Relaxed structures: AlP

Biaxial strain was applied to AlP in the (100) plane. Positive strain is tensile. The atoms and the rest of the lattice relaxed, so that the only stress is the imposed one.

AlP (P42/mnm), relaxed in BEEF-vdW (VASP):
{"group": "P4_2/mnm", "cell": {"a": 6.674, "c": 3.915}, "sites": [["Al", "4f", 0.1724, 0.1724, 0], ["P", "4g", 0.1867, 0.8133, 0]]}

AlP (P42/mnm), relaxed in rSCAN (VASP):
{"group": "P4_2/mnm", "cell": {"a": 6.63, "c": 3.889}, "sites": [["Al", "4f", 0.1721, 0.1721, 0], ["P", "4g", 0.1871, 0.8129, 0]]}

AlP (P42/mnm), +0.5% biaxial strain in the (100) plane, relaxed in r2SCAN (VASP):
{"group": "Pnnm", "cell": {"a": 6.598, "b": 6.668, "c": 3.913}, "sites": [["Al", "4g", 0.1704, 0.1738, 0], ["P", "4g", 0.1911, 0.816, 0]]}

AlP (P42/mnm), +0.5% biaxial strain in the (100) plane, relaxed in PBEsol (Quantum ESPRESSO):
{"group": "Pnnm", "cell": {"a": 6.593, "b": 6.668, "c": 3.911}, "sites": [["Al", "4g", 0.1708, 0.1743, 0], ["P", "4g", 0.1911, 0.8166, 0]]}

AlP (P42/mnm), +0.5% biaxial strain in the (100) plane, relaxed in BEEF-vdW (VASP):
{"group": "Pnnm", "cell": {"a": 6.634, "b": 6.707, "c": 3.934}, "sites": [["Al", "4g", 0.1696, 0.1754, 0], ["P", "4g", 0.192, 0.8179, 0]]}

AlP (P42/mnm), +0.5% biaxial strain in the (100) plane, relaxed in rSCAN (VASP):
{"group": "Pnnm", "cell": {"a": 6.593, "b": 6.663, "c": 3.908}, "sites": [["Al", "4g", 0.1705, 0.1739, 0], ["P", "4g", 0.1911, 0.8161, 0]]}

AlP (P42/mnm), +1% biaxial strain in the (100) plane, relaxed in r2SCAN (VASP):
{"group": "Pnnm", "cell": {"a": 6.563, "b": 6.701, "c": 3.932}, "sites": [["Al", "4g", 0.1691, 0.1754, 0], ["P", "4g", 0.1947, 0.8189, 0]]}

AlP (P42/mnm), +1% biaxial strain in the (100) plane, relaxed in PBEsol (Quantum ESPRESSO):
{"group": "Pnnm", "cell": {"a": 6.546, "b": 6.701, "c": 3.93}, "sites": [["Al", "4g", 0.1676, 0.1774, 0], ["P", "4g", 0.1971, 0.8216, 0]]}

AlP (P42/mnm), +1% biaxial strain in the (100) plane, relaxed in BEEF-vdW (VASP):
{"group": "Pnnm", "cell": {"a": 6.601, "b": 6.741, "c": 3.954}, "sites": [["Al", "4g", 0.1688, 0.1764, 0], ["P", "4g", 0.1948, 0.82, 0]]}

AlP (P42/mnm), +1% biaxial strain in the (100) plane, relaxed in rSCAN (VASP):
{"group": "Pnnm", "cell": {"a": 6.557, "b": 6.696, "c": 3.928}, "sites": [["Al", "4g", 0.169, 0.1754, 0], ["P", "4g", 0.1948, 0.819, 0]]}

AlP (P42/mnm), +1.5% biaxial strain in the (100) plane, relaxed in r2SCAN (VASP):
{"group": "Pnnm", "cell": {"a": 6.526, "b": 6.734, "c": 3.951}, "sites": [["Al", "4g", 0.1675, 0.1769, 0], ["P", "4g", 0.1985, 0.8218, 0]]}

AlP (P42/mnm), +1.5% biaxial strain in the (100) plane, relaxed in PBEsol (Quantum ESPRESSO):
{"group": "Pnnm", "cell": {"a": 6.501, "b": 6.734, "c": 3.95}, "sites": [["Al", "4g", 0.1656, 0.1793, 0], ["P", "4g", 0.2016, 0.8251, 0]]}

AlP (P42/mnm), +1.5% biaxial strain in the (100) plane, relaxed in BEEF-vdW (VASP):
{"group": "Pnnm", "cell": {"a": 6.569, "b": 6.774, "c": 3.973}, "sites": [["Al", "4g", 0.1683, 0.177, 0], ["P", "4g", 0.1972, 0.8218, 0]]}

AlP (P42/mnm), +1.5% biaxial strain in the (100) plane, relaxed in rSCAN (VASP):
{"group": "Pnnm", "cell": {"a": 6.525, "b": 6.729, "c": 3.947}, "sites": [["Al", "4g", 0.1683, 0.1762, 0], ["P", "4g", 0.1974, 0.821, 0]]}

AlP (P42/mnm), +1.5% biaxial strain in the (100) plane, other dimensions held, relaxed in r2SCAN (VASP):
{"group": "Pnnm", "cell": {"a": 6.634, "b": 6.734, "c": 3.951}, "sites": [["Al", "4g", 0.1707, 0.174, 0], ["P", "4g", 0.1913, 0.8168, 0]]}

AlP (P42/mnm), +1.5% biaxial strain in the (100) plane, other dimensions held, relaxed in PBEsol (Quantum ESPRESSO):
{"group": "Pnnm", "cell": {"a": 6.634, "b": 6.734, "c": 3.95}, "sites": [["Al", "4g", 0.171, 0.1744, 0], ["P", "4g", 0.191, 0.8173, 0]]}

AlP (P42/mnm), +1.5% biaxial strain in the (100) plane, other dimensions held, relaxed in BEEF-vdW (VASP):
{"group": "Pnnm", "cell": {"a": 6.674, "b": 6.774, "c": 3.973}, "sites": [["Al", "4g", 0.1701, 0.1753, 0], ["P", "4g", 0.1917, 0.8183, 0]]}

AlP (P42/mnm), +1.5% biaxial strain in the (100) plane, other dimensions held, relaxed in rSCAN (VASP):
{"group": "Pnnm", "cell": {"a": 6.63, "b": 6.729, "c": 3.947}, "sites": [["Al", "4g", 0.1708, 0.1739, 0], ["P", "4g", 0.1911, 0.8168, 0]]}
